Relaxed structures: SnSi3C2Ge2

In SnSi3C2Ge2, every Sn atom was replaced by Hf, Ta or Pb. Each began in the structure of SnSi3C2Ge2, and the atoms and the lattice relaxed within its symmetry.

SnSi3C2Ge2 (Cmm2), unstable to distortion according to a learned potential, relaxed in PBE (GPAW):
{"group": "Cmm2", "cell": {"a": 6.362, "b": 7.827, "c": 5.367}, "sites": [["C", "4e", 0, 0.2109, 0.9946], ["Ge", "4d", 0.2377, 0.5, 0.5425], ["Si", "2a", 0, 0, 0.1814], ["Si", "4c", 0.25, 0.25, 0.8057], ["Sn", "2b", 0, 0.5, 0.1331]]}

HfSi3C2Ge2 (Cmm2), unstable to distortion according to a learned potential, relaxed in PBE (GPAW):
{"group": "Cmm2", "cell": {"a": 6.189, "b": 7.547, "c": 5.64}, "sites": [["C", "4e", 0, 0.2274, 0.9984], ["Ge", "4d", 0.2497, 0.5, 0.5378], ["Hf", "2b", 0, 0.5, 0.1503], ["Si", "2a", 0, 0, 0.1572], ["Si", "4c", 0.25, 0.25, 0.8101]]}

TaSi3C2Ge2 (Cmm2), unstable to distortion according to a learned potential, relaxed in PBE (GPAW):
{"group": "Cmm2", "cell": {"a": 6.192, "b": 7.462, "c": 5.517}, "sites": [["C", "4e", 0, 0.2307, 0.004], ["Ge", "4d", 0.2395, 0.5, 0.53], ["Si", "2a", 0, 0, 0.1638], ["Si", "4c", 0.25, 0.25, 0.8133], ["Ta", "2b", 0, 0.5, 0.1417]]}
